Relaxed structures: MgInBi

In MgInBi, every In atom was replaced by Ga or Tl. Each began in the structure of MgInBi, and the atoms and the lattice relaxed within its symmetry.

MgInBi (F-43m), relaxed in LDA (Quantum ESPRESSO):
{"group": "F-43m", "cell": {"a": 6.92}, "sites": [["Bi", "4d", 0.25, 0.25, 0.75], ["In", "4c", 0.25, 0.25, 0.25], ["Mg", "4a", 0, 0, 0]]}

MgInBi (F-43m), relaxed in TM (VASP):
{"group": "F-43m", "cell": {"a": 6.978}, "sites": [["Bi", "4d", 0.25, 0.25, 0.75], ["In", "4c", 0.25, 0.25, 0.25], ["Mg", "4a", 0, 0, 0]]}

MgInBi (F-43m), relaxed in HSEsol (VASP):
{"group": "F-43m", "cell": {"a": 6.985}, "sites": [["Bi", "4d", 0.25, 0.25, 0.75], ["In", "4c", 0.25, 0.25, 0.25], ["Mg", "4a", 0, 0, 0]]}

MgInBi (F-43m), relaxed in HSE06 (VASP):
{"group": "F-43m", "cell": {"a": 7.057}, "sites": [["Bi", "4d", 0.25, 0.25, 0.75], ["In", "4c", 0.25, 0.25, 0.25], ["Mg", "4a", 0, 0, 0]]}

MgInBi (F-43m), relaxed in WC (SIESTA):
{"group": "F-43m", "cell": {"a": 7.058}, "sites": [["Bi", "4d", 0.25, 0.25, 0.75], ["In", "4c", 0.25, 0.25, 0.25], ["Mg", "4a", 0, 0, 0]]}

MgGaBi (F-43m), relaxed in PBEsol (VASP):
{"group": "F-43m", "cell": {"a": 6.798}, "sites": [["Bi", "4d", 0.25, 0.25, 0.75], ["Ga", "4c", 0.25, 0.25, 0.25], ["Mg", "4a", 0, 0, 0]]}

MgGaBi (F-43m), relaxed in LDA (Quantum ESPRESSO):
{"group": "F-43m", "cell": {"a": 6.721}, "sites": [["Bi", "4d", 0.25, 0.25, 0.75], ["Ga", "4c", 0.25, 0.25, 0.25], ["Mg", "4a", 0, 0, 0]]}

MgGaBi (F-43m), relaxed in TM (VASP):
{"group": "F-43m", "cell": {"a": 6.783}, "sites": [["Bi", "4d", 0.25, 0.25, 0.75], ["Ga", "4c", 0.25, 0.25, 0.25], ["Mg", "4a", 0, 0, 0]]}

MgGaBi (F-43m), relaxed in HSEsol (VASP):
{"group": "F-43m", "cell": {"a": 6.789}, "sites": [["Bi", "4d", 0.25, 0.25, 0.75], ["Ga", "4c", 0.25, 0.25, 0.25], ["Mg", "4a", 0, 0, 0]]}

MgGaBi (F-43m), relaxed in HSE06 (VASP):
{"group": "F-43m", "cell": {"a": 6.855}, "sites": [["Bi", "4d", 0.25, 0.25, 0.75], ["Ga", "4c", 0.25, 0.25, 0.25], ["Mg", "4a", 0, 0, 0]]}

MgGaBi (F-43m), relaxed in WC (SIESTA):
{"group": "F-43m", "cell": {"a": 6.857}, "sites": [["Bi", "4d", 0.25, 0.25, 0.75], ["Ga", "4c", 0.25, 0.25, 0.25], ["Mg", "4a", 0, 0, 0]]}

MgTlBi (F-43m), relaxed in PBEsol (VASP):
{"group": "F-43m", "cell": {"a": 7.062}, "sites": [["Bi", "4d", 0.25, 0.25, 0.75], ["Mg", "4a", 0, 0, 0], ["Tl", "4c", 0.25, 0.25, 0.25]]}

MgTlBi (F-43m), relaxed in LDA (Quantum ESPRESSO):
{"group": "F-43m", "cell": {"a": 6.971}, "sites": [["Bi", "4d", 0.25, 0.25, 0.75], ["Mg", "4a", 0, 0, 0], ["Tl", "4c", 0.25, 0.25, 0.25]]}

MgTlBi (F-43m), relaxed in r2SCAN+D3(BJ) (GPAW):
{"group": "F-43m", "cell": {"a": 7.064}, "sites": [["Bi", "4d", 0.25, 0.25, 0.75], ["Mg", "4a", 0, 0, 0], ["Tl", "4c", 0.25, 0.25, 0.25]]}

MgTlBi (F-43m), relaxed in TM (VASP):
{"group": "F-43m", "cell": {"a": 7.053}, "sites": [["Bi", "4d", 0.25, 0.25, 0.75], ["Mg", "4a", 0, 0, 0], ["Tl", "4c", 0.25, 0.25, 0.25]]}

MgTlBi (F-43m), relaxed in HSEsol (VASP):
{"group": "F-43m", "cell": {"a": 7.04}, "sites": [["Bi", "4d", 0.25, 0.25, 0.75], ["Mg", "4a", 0, 0, 0], ["Tl", "4c", 0.25, 0.25, 0.25]]}

MgTlBi (F-43m), relaxed in HSE06 (VASP):
{"group": "F-43m", "cell": {"a": 7.124}, "sites": [["Bi", "4d", 0.25, 0.25, 0.75], ["Mg", "4a", 0, 0, 0], ["Tl", "4c", 0.25, 0.25, 0.25]]}

MgTlBi (F-43m), relaxed in WC (SIESTA):
{"group": "F-43m", "cell": {"a": 7.118}, "sites": [["Bi", "4d", 0.25, 0.25, 0.75], ["Mg", "4a", 0, 0, 0], ["Tl", "4c", 0.25, 0.25, 0.25]]}
